NbTi2AlB (P4/mmm)

This crystal was built from HfTi2InB (P4/mmm) by replacing In by Al, then replacing Hf by Nb.

Method
The geometry is from r2SCAN (our DFT code, 500 eV cutoff) under symmetry constraints. Values from the hybrid HSE06 (our DFT code) and PBEsol (our DFT code) follow a separate relaxation.

Computing times, on virtual CPUs of a shared AMD EPYC server
Method | k-points | One run
r2SCAN (our DFT code) | 9×9×9 | 34 s on 1 CPU
r2SCAN (VASP) | 9×9×9 | not given
PBEsol (our DFT code) | 9×9×9 | 16 s on 1 CPU
r2SCAN+SOC (our DFT code) | 9×9×9 | 41 s on 1 CPU
MS-B86bl (VASP) | 9×9×9 | not given
HSE06 (our DFT code) | 7×7×7 | 34 s on 2 CPUs
HSEsol (our DFT code) | 7×7×7 | 34 s on 2 CPUs
RPA@r2SCAN (VASP) | n/a | not given
One run is the wall time to compute the 5-atom cell from scratch, at fixed geometry with those k-points, plus any analysis of its bands, orbitals and charges, which differs between methods. The RPA's time for a cell covers about twenty starts of its program, on the primitive cell and several k-meshes, which count as one run.

A machine-learned potential finds that this structure, once disturbed, distorts and gains at least 7 meV per atom. HSE06 tends to make a metal's bands too wide and its moments too large, so a GGA is often nearer to measurement. The density of states is a broadened average over interpolated bands, and can be 20% or more from the value at the Fermi level itself.

Properties
Formation energy (eV/atom): r2SCAN gives −0.365, HSE06 gives −0.396, PBEsol gives −0.316
Volume per atom (Å³): r2SCAN gives 15.71, HSE06 gives 15.51, PBEsol gives 15.43
Bulk modulus (GPa): HSE06 gives 158, PBEsol gives 151
Density of states at E_F (states/eV per atom): r2SCAN gives 0.56, HSE06 gives 0.43, PBEsol gives 0.61
Shear modulus (GPa): HSE06 gives 105, PBEsol gives 92
Debye temperature from elasticity (K): HSE06 gives 614, PBEsol gives 578

It has no band gap in r2SCAN, and the states at the Fermi level are mainly Ti d and Nb d. It has none in HSE06 or HSEsol either.

Stability
At 0 K, r2SCAN finds no imaginary vibration at the zone centre, though the machine-learned potential PET-MAD-S 1.6 finds it unstable, with imaginary vibration in a supercell of 40 atoms (down to 33i cm⁻¹). The RPA's numerical error is about 5 meV per atom in a crystal with a clear gap and 15 in one without, or at times three times that, so it doesn't resolve smaller differences. In RPA@r2SCAN (VASP), at the r2SCAN geometry, this crystal's formation energy from the elements is −0.317 eV/atom.

Structure
The crystal is tetragonal (P4/mmm). Its primitive cell in extended XYZ format, in Å:
5
Lattice="4.2395 0 0 0 4.2395 0 0 0 4.3703" pbc="T T T"
B 0 0 2.185
Ti 0 2.12 2.185
Ti 2.12 0 2.185
Al 2.12 2.12 0
Nb 0 0 0